Cs2NpI6 (Fm-3m)

This crystal was modelled from Cs2NpBr6 (I4/mmm) by replacing Br by I.

How was it computed?
Our DFT code relaxed the cell in PBEsol, with our DFT code's soft PAW datasets, plane waves to 420 eV, Gaussian smearing of 0.02 eV. A copy was also relaxed with the hybrid HSE06 (VASP).

Computing times, on virtual CPUs of a shared AMD EPYC server
Method | k-points | One run
PBEsol (our DFT code) | 4×4×4 | 86 s on 1 CPU
r2SCAN (VASP) | 4×4×4 | not given
MS-PBEl (VASP) | 4×4×4 | not given
sX-LDA (VASP) | 2×2×2 | not given
HSE06 (VASP) | 2×2×2 | not given
HSE06 (our DFT code) | 2×2×2 | 3 min on 4 CPUs
One run is the wall time to compute the 9-atom cell from scratch, at fixed geometry with those k-points, plus any analysis of its bands, orbitals and charges, which differs between methods. Semilocal runs correct the energies, forces and stresses of sX-LDA (VASP), HSE06 (VASP) and HSE06 (our DFT code) for a coarse k-mesh, and a single run's time leaves them out.

Spin-orbit coupling is left out of the properties listed below, though the crystal holds I. The formation energy's elemental references include the I2 molecule. In compounds of U, Np and Pu the orbital moment opposes the spin and is usually the larger, so a spin moment doesn't compare with a measured moment. Spin-orbit coupling is strong in a 5f shell, and a method leaves it out unless its name or settings say otherwise. Spin-orbit coupling splits 5f bands by about 1 eV, so the gaps, masses and densities of states of a method without it are rough. PBEsol: Without a Hubbard U, the 5f levels lie too near the Fermi level, and PBEsol's volumes for magnetic 5f compounds are typically 4 to 5% below the measured ones. HSE06: A partly filled 5f shell can settle in one of several states, which need not be the lowest, nor the same in every cell. The HSE06 k-mesh is coarse, which can put its gap about 0.1 eV off. Bulk Cs2NpI6 was computed with parallel spins. At its relaxed geometry under PBEsol, one antiparallel start ends about 155 meV per magnetic atom higher, and no other order was tried.

Where are the atoms?
data_Cs2NpI6
_symmetry_space_group_name_H-M 'Fm-3m'
_symmetry_Int_Tables_number 225
_cell_length_a 11.723
_cell_length_b 11.723
_cell_length_c 11.723
_cell_angle_alpha 90
_cell_angle_beta 90
_cell_angle_gamma 90
loop_
_atom_site_label
_atom_site_fract_x
_atom_site_fract_y
_atom_site_fract_z
I1 0 0 0.2526
Cs1 0.25 0.25 0.25
Np1 0 0 0

What does the calculation predict?
Property | Method and value
Band gap (eV) | HSE06 gives 2.26
Formation energy (eV/atom) | PBEsol gives −1.322
Spin moment per atom (μB) | PBEsol gives 0.33, HSE06 gives 0.33
Volume per atom (Å³) | PBEsol gives 44.76, HSE06 gives 49.66

PBEsol+SOC in the program VASP disagrees on the band gap, giving 0.30 eV. MS-PBEl typically makes a semiconductor's gap 0.7 eV too narrow. MS-PBEl in the program VASP disagrees on the band gap, giving 1.18 eV.

What is known of its stability?
At 0 K, PBEsol in the program VASP finds almost no stiffness against one strain.